Relaxed structures: MgSiO3

The amount of Cr in MgSiO3 was varied, by putting it in place of one Si atom in cells of 60, 30 and 20 atoms. In each cell the atoms and the lattice relaxed.

Cr substituting for Si in MgSiO3 (Cmcm), 8.33% Cr, spin-polarized, relaxed in HSE06:
{"group": "C2/m", "cell": {"a": 16.112, "b": 8.077, "c": 9.1, "beta": 124.1}, "sites": [["Cr", "2a", 0, 0, 0], ["Mg", "4i", 0.1243, 0.5, 0.3627], ["Mg", "4i", 0.1271, 0, 0.866], ["Mg", "8j", 0.1243, 0.3335, 0.8635], ["Mg", "8j", 0.1263, 0.1679, 0.368], ["O", "4i", 0.0278, 0.5, 0.9027], ["O", "4i", 0.0279, 0, 0.4017], ["O", "4i", 0.1242, 0.5, 0.6971], ["O", "4i", 0.1293, 0, 0.2058], ["O", "4i", 0.2224, 0, 0.5971], ["O", "4i", 0.2226, 0.5, 0.0968], ["O", "8j", 0.0282, 0.3338, 0.4033], ["O", "8j", 0.0297, 0.1783, 0.9002], ["O", "8j", 0.1248, 0.1665, 0.6974], ["O", "8j", 0.1257, 0.333, 0.1989], ["O", "8j", 0.2211, 0.3326, 0.5952], ["O", "8j", 0.2232, 0.1658, 0.0985], ["Si", "2d", 0, 0.5, 0.5], ["Si", "4g", 0, 0.3356, 0], ["Si", "4h", 0, 0.1668, 0.5], ["Si", "4i", 0.2475, 0.5, 0.747], ["Si", "8j", 0.25, 0.1667, 0.7499]]}

Cr substituting for Si in MgSiO3 (Cmcm), 8.33% Cr, spin-polarized, relaxed in PBEsol:
{"group": "C2/m", "cell": {"a": 16.161, "b": 8.114, "c": 9.124, "beta": 124.09}, "sites": [["Cr", "2a", 0, 0, 0], ["Mg", "4i", 0.1242, 0.5, 0.3631], ["Mg", "4i", 0.1253, 0, 0.8657], ["Mg", "8j", 0.1247, 0.3336, 0.8645], ["Mg", "8j", 0.1262, 0.1677, 0.3679], ["O", "4i", 0.0277, 0.5, 0.9019], ["O", "4i", 0.0278, 0, 0.4007], ["O", "4i", 0.1242, 0.5, 0.6974], ["O", "4i", 0.1296, 0, 0.2057], ["O", "4i", 0.2225, 0, 0.5964], ["O", "4i", 0.2226, 0.5, 0.0961], ["O", "8j", 0.0282, 0.3339, 0.4024], ["O", "8j", 0.0296, 0.1784, 0.8995], ["O", "8j", 0.1247, 0.1664, 0.6975], ["O", "8j", 0.1256, 0.3328, 0.199], ["O", "8j", 0.2211, 0.3325, 0.5944], ["O", "8j", 0.2232, 0.166, 0.0975], ["Si", "2d", 0, 0.5, 0.5], ["Si", "4g", 0, 0.3354, 0], ["Si", "4h", 0, 0.167, 0.5], ["Si", "4i", 0.2475, 0.5, 0.7472], ["Si", "8j", 0.2498, 0.1666, 0.7499]]}

Cr substituting for Si in MgSiO3 (Cmcm), 8.33% Cr, spin-polarized, relaxed in r2SCAN:
{"group": "C2/m", "cell": {"a": 16.135, "b": 8.094, "c": 9.108, "beta": 124.07}, "sites": [["Cr", "2a", 0, 0, 0], ["Mg", "4i", 0.1241, 0.5, 0.363], ["Mg", "4i", 0.1262, 0, 0.866], ["Mg", "8j", 0.1246, 0.3336, 0.8643], ["Mg", "8j", 0.1263, 0.1678, 0.3684], ["O", "4i", 0.0278, 0.5, 0.9025], ["O", "4i", 0.0279, 0, 0.4014], ["O", "4i", 0.1242, 0.5, 0.6974], ["O", "4i", 0.13, 0, 0.2069], ["O", "4i", 0.2224, 0, 0.5969], ["O", "4i", 0.2225, 0.5, 0.0965], ["O", "8j", 0.0283, 0.3339, 0.4031], ["O", "8j", 0.0299, 0.1791, 0.8998], ["O", "8j", 0.1247, 0.1664, 0.6976], ["O", "8j", 0.1257, 0.3328, 0.1992], ["O", "8j", 0.2209, 0.3324, 0.5947], ["O", "8j", 0.2232, 0.1659, 0.0982], ["Si", "2d", 0, 0.5, 0.5], ["Si", "4g", 0, 0.3355, 0], ["Si", "4h", 0, 0.1669, 0.5], ["Si", "4i", 0.2473, 0.5, 0.7469], ["Si", "8j", 0.2499, 0.1666, 0.7498]]}

Cr substituting for Si in MgSiO3 (Cmcm), 8.33% Cr, spin-polarized, relaxed in r2SCAN+rVV10:
{"group": "C2/m", "cell": {"a": 16.102, "b": 8.081, "c": 9.083, "beta": 124.06}, "sites": [["Cr", "2a", 0, 0, 0], ["Mg", "4i", 0.1242, 0.5, 0.3635], ["Mg", "4i", 0.1259, 0, 0.8662], ["Mg", "8j", 0.1247, 0.3337, 0.8648], ["Mg", "8j", 0.1261, 0.1678, 0.3685], ["O", "4i", 0.0278, 0.5, 0.9022], ["O", "4i", 0.028, 0, 0.4011], ["O", "4i", 0.1242, 0.5, 0.6974], ["O", "4i", 0.13, 0, 0.2069], ["O", "4i", 0.2223, 0, 0.5964], ["O", "4i", 0.2224, 0.5, 0.096], ["O", "8j", 0.0284, 0.3339, 0.4028], ["O", "8j", 0.0299, 0.1789, 0.8994], ["O", "8j", 0.1247, 0.1664, 0.6977], ["O", "8j", 0.1257, 0.3328, 0.1991], ["O", "8j", 0.2208, 0.3324, 0.5942], ["O", "8j", 0.2231, 0.1659, 0.0977], ["Si", "2d", 0, 0.5, 0.5], ["Si", "4g", 0, 0.3355, 0], ["Si", "4h", 0, 0.167, 0.5], ["Si", "4i", 0.2474, 0.5, 0.7469], ["Si", "8j", 0.2499, 0.1666, 0.7498]]}

Cr substituting for Si in MgSiO3 (Cmcm), 16.7% Cr, spin-polarized, relaxed in HSE06:
{"group": "C2/m", "cell": {"a": 9.112, "b": 8.118, "c": 6.698, "beta": 90.64}, "sites": [["Cr", "2a", 0, 0, 0], ["Mg", "4i", 0.2377, 0.5, 0.7471], ["Mg", "8j", 0.2415, 0.1678, 0.7479], ["O", "4i", 0.0771, 0, 0.743], ["O", "4i", 0.1252, 0.5, 0.4456], ["O", "4i", 0.1253, 0.5, 0.0557], ["O", "8j", 0.0734, 0.3332, 0.749], ["O", "8j", 0.1249, 0.1666, 0.4443], ["O", "8j", 0.1282, 0.1781, 0.0606], ["Si", "2c", 0, 0, 0.5], ["Si", "4g", 0, 0.3357, 0], ["Si", "4h", 0, 0.3333, 0.5]]}

Cr substituting for Si in MgSiO3 (Cmcm), 16.7% Cr, spin-polarized, relaxed in PBEsol:
{"group": "C2/m", "cell": {"a": 9.13, "b": 8.154, "c": 6.719, "beta": 90.67}, "sites": [["Cr", "2a", 0, 0, 0], ["Mg", "4i", 0.2394, 0.5, 0.7512], ["Mg", "8j", 0.2418, 0.1674, 0.747], ["O", "4i", 0.077, 0, 0.7424], ["O", "4i", 0.126, 0.5, 0.4458], ["O", "4i", 0.1263, 0.5, 0.0557], ["O", "8j", 0.0737, 0.3332, 0.7493], ["O", "8j", 0.1257, 0.1669, 0.4442], ["O", "8j", 0.1288, 0.1782, 0.0608], ["Si", "2c", 0, 0, 0.5], ["Si", "4g", 0, 0.3354, 0], ["Si", "4h", 0, 0.3336, 0.5]]}

Cr substituting for Si in MgSiO3 (Cmcm), 16.7% Cr, spin-polarized, relaxed in r2SCAN:
{"group": "C2/m", "cell": {"a": 9.12, "b": 8.136, "c": 6.712, "beta": 90.7}, "sites": [["Cr", "2a", 0, 0, 0], ["Mg", "4i", 0.2387, 0.5, 0.7497], ["Mg", "8j", 0.242, 0.1676, 0.747], ["O", "4i", 0.0777, 0, 0.7417], ["O", "4i", 0.1254, 0.5, 0.4457], ["O", "4i", 0.1256, 0.5, 0.0559], ["O", "8j", 0.0737, 0.3332, 0.7491], ["O", "8j", 0.1251, 0.1669, 0.4439], ["O", "8j", 0.1288, 0.1788, 0.0613], ["Si", "2c", 0, 0, 0.5], ["Si", "4g", 0, 0.3355, 0], ["Si", "4h", 0, 0.3335, 0.5]]}

Cr substituting for Si in MgSiO3 (Cmcm), 16.7% Cr, spin-polarized, relaxed in r2SCAN+rVV10:
{"group": "C2/m", "cell": {"a": 9.095, "b": 8.122, "c": 6.699, "beta": 90.65}, "sites": [["Cr", "2a", 0, 0, 0], ["Mg", "4i", 0.2393, 0.5, 0.7499], ["Mg", "8j", 0.2422, 0.1675, 0.7471], ["O", "4i", 0.0777, 0, 0.7417], ["O", "4i", 0.1258, 0.5, 0.4454], ["O", "4i", 0.126, 0.5, 0.056], ["O", "8j", 0.0738, 0.3332, 0.7491], ["O", "8j", 0.1255, 0.1669, 0.4436], ["O", "8j", 0.1292, 0.1787, 0.0612], ["Si", "2c", 0, 0, 0.5], ["Si", "4g", 0, 0.3355, 0], ["Si", "4h", 0, 0.3335, 0.5]]}

Cr substituting for Si in MgSiO3 (Cmcm), 25% Cr, spin-polarized, relaxed in HSE06:
{"group": "P-1", "cell": {"a": 4.768, "b": 5.44, "c": 7.236, "alpha": 68.19, "beta": 84.63, "gamma": 73.04}, "sites": [["Cr", "1a", 0, 0, 0], ["Mg", "2i", 0.4807, 0.2546, 0.7481], ["Mg", "2i", 0.4818, 0.7545, 0.7459], ["O", "2i", 0.1486, 0.5887, 0.7498], ["O", "2i", 0.1526, 0.0909, 0.7418], ["O", "2i", 0.2491, 0.4655, 0.445], ["O", "2i", 0.2495, 0.9618, 0.4453], ["O", "2i", 0.252, 0.6429, 0.0621], ["O", "2i", 0.2621, 0.1712, 0.0592], ["Si", "1c", 0, 0.5, 0], ["Si", "2i", 0.001, 0.7484, 0.5035]]}

Cr substituting for Si in MgSiO3 (Cmcm), 25% Cr, spin-polarized, relaxed in PBEsol:
{"group": "P-1", "cell": {"a": 4.776, "b": 5.463, "c": 7.261, "alpha": 68.1, "beta": 84.59, "gamma": 73.08}, "sites": [["Cr", "1a", 0, 0, 0], ["Mg", "2i", 0.4824, 0.7551, 0.7454], ["Mg", "2i", 0.4839, 0.2524, 0.7514], ["O", "2i", 0.1497, 0.5881, 0.75], ["O", "2i", 0.1527, 0.0914, 0.7414], ["O", "2i", 0.2508, 0.4657, 0.4445], ["O", "2i", 0.2511, 0.9621, 0.4449], ["O", "2i", 0.2537, 0.6414, 0.0622], ["O", "2i", 0.2633, 0.1705, 0.0592], ["Si", "1c", 0, 0.5, 0], ["Si", "2i", 0.0013, 0.748, 0.5033]]}

Cr substituting for Si in MgSiO3 (Cmcm), 25% Cr, spin-polarized, relaxed in r2SCAN:
{"group": "P-1", "cell": {"a": 4.774, "b": 5.453, "c": 7.25, "alpha": 68.23, "beta": 84.66, "gamma": 72.97}, "sites": [["Cr", "1a", 0, 0, 0], ["Mg", "2i", 0.4822, 0.2522, 0.7518], ["Mg", "2i", 0.4833, 0.7554, 0.7434], ["O", "2i", 0.1497, 0.5889, 0.7498], ["O", "2i", 0.154, 0.0913, 0.7406], ["O", "2i", 0.2493, 0.4657, 0.4443], ["O", "2i", 0.25, 0.9617, 0.4448], ["O", "2i", 0.2524, 0.6415, 0.0631], ["O", "2i", 0.2643, 0.172, 0.0593], ["Si", "1c", 0, 0.5, 0], ["Si", "2i", 0.0016, 0.7481, 0.5032]]}

Cr substituting for Si in MgSiO3 (Cmcm), 25% Cr, spin-polarized, relaxed in r2SCAN+rVV10:
{"group": "P-1", "cell": {"a": 4.762, "b": 5.444, "c": 7.236, "alpha": 68.22, "beta": 84.58, "gamma": 72.92}, "sites": [["Cr", "1a", 0, 0, 0], ["Mg", "2i", 0.4833, 0.2514, 0.7522], ["Mg", "2i", 0.4838, 0.7551, 0.7434], ["O", "2i", 0.1496, 0.5886, 0.7499], ["O", "2i", 0.154, 0.0914, 0.7406], ["O", "2i", 0.2501, 0.4657, 0.444], ["O", "2i", 0.2507, 0.9615, 0.4446], ["O", "2i", 0.2532, 0.6414, 0.0631], ["O", "2i", 0.2651, 0.1715, 0.0594], ["Si", "1c", 0, 0.5, 0], ["Si", "2i", 0.0016, 0.748, 0.5033]]}
